Relaxed structures: Ga3AsSb2

In Ga3AsSb2, every Sb atom was replaced by P or Bi. Each began in the structure of Ga3AsSb2, and the atoms and the lattice relaxed within its symmetry.

Ga3AsBi2 (Imm2), relaxed in PBEsol (ABINIT):
{"group": "Imm2", "cell": {"a": 4.308, "b": 12.962, "c": 6.117}, "sites": [["As", "2a", 0, 0, 0.253], ["Bi", "4d", 0, 0.3341, 0.2474], ["Ga", "2b", 0, 0.5, 0.9707], ["Ga", "4d", 0, 0.1532, 0.0157]]}

Ga3AsBi2 (Imm2), held on the lattice of Ga3AsSb2, relaxed in PBEsol (ABINIT):
{"group": "Imm2", "cell": {"a": 4.225, "b": 12.654, "c": 5.952}, "sites": [["As", "2a", 0, 0, 0.2555], ["Bi", "4d", 0, 0.334, 0.2471], ["Ga", "2b", 0, 0.5, 0.9701], ["Ga", "4d", 0, 0.1528, 0.0151]]}
